Relaxed structures: La4Ge3

One point defect at a time was put into La4Ge3: Ge vacancy; La vacancy. The perfect cell has 28 atoms. Its lattice was held, and the atoms relaxed.

A neutral Ge vacancy in La4Ge3 (I-43d), 28-atom cell, relaxed in r2SCAN:
{"group": "P-4", "cell": {"a": 9.396, "c": 9.396}, "sites": [["Ge", "1a", 0, 0, 0], ["Ge", "2g", 0, 0.5, 0.2459], ["Ge", "4h", 0.1281, 0.254, 0.6213], ["Ge", "4h", 0.2545, 0.6238, 0.8662], ["La", "4h", 0.062, 0.3174, 0.937], ["La", "4h", 0.0668, 0.1847, 0.3065], ["La", "4h", 0.1804, 0.5678, 0.5512], ["La", "4h", 0.313, 0.5735, 0.1796]]}

A neutral Ge vacancy in La4Ge3 (I-43d), 28-atom cell, relaxed in PBEsol:
{"group": "P-4", "cell": {"a": 9.223, "c": 9.223}, "sites": [["Ge", "1a", 0, 0, 0], ["Ge", "2g", 0, 0.5, 0.2462], ["Ge", "4h", 0.1254, 0.2546, 0.622], ["Ge", "4h", 0.2549, 0.6246, 0.8665], ["La", "4h", 0.0664, 0.3205, 0.9415], ["La", "4h", 0.0694, 0.1808, 0.3041], ["La", "4h", 0.1786, 0.5712, 0.5482], ["La", "4h", 0.3158, 0.5772, 0.1832]]}

A neutral La vacancy in La4Ge3 (I-43d), 28-atom cell, relaxed in r2SCAN:
{"group": "R3", "cell": {"a": 13.288, "c": 16.275}, "sites": [["Ge", "9b", 0.1582, 0.7141, 0.9698], ["Ge", "9b", 0.1625, 0.4449, 0.7008], ["Ge", "9b", 0.1658, 0.4562, 0.2047], ["Ge", "9b", 0.1722, 0.7088, 0.4584], ["La", "3a", 0, 0, 0.4182], ["La", "3a", 0, 0, 0.6795], ["La", "3a", 0, 0, 0.9358], ["La", "9b", 0.0406, 0.4524, 0.0235], ["La", "9b", 0.0476, 0.4592, 0.5234], ["La", "9b", 0.048, 0.5961, 0.2657], ["La", "9b", 0.0716, 0.8173, 0.1157]]}

A neutral La vacancy in La4Ge3 (I-43d), 28-atom cell, relaxed in PBEsol:
{"group": "R3", "cell": {"a": 13.044, "c": 15.975}, "sites": [["Ge", "9b", 0.1572, 0.7152, 0.9717], ["Ge", "9b", 0.1633, 0.4444, 0.701], ["Ge", "9b", 0.1654, 0.4567, 0.2038], ["Ge", "9b", 0.1709, 0.7078, 0.4571], ["La", "3a", 0, 0, 0.4144], ["La", "3a", 0, 0, 0.6749], ["La", "3a", 0, 0, 0.9322], ["La", "9b", 0.0414, 0.4492, 0.024], ["La", "9b", 0.05, 0.6001, 0.2656], ["La", "9b", 0.0511, 0.4586, 0.5245], ["La", "9b", 0.0684, 0.8185, 0.1183]]}
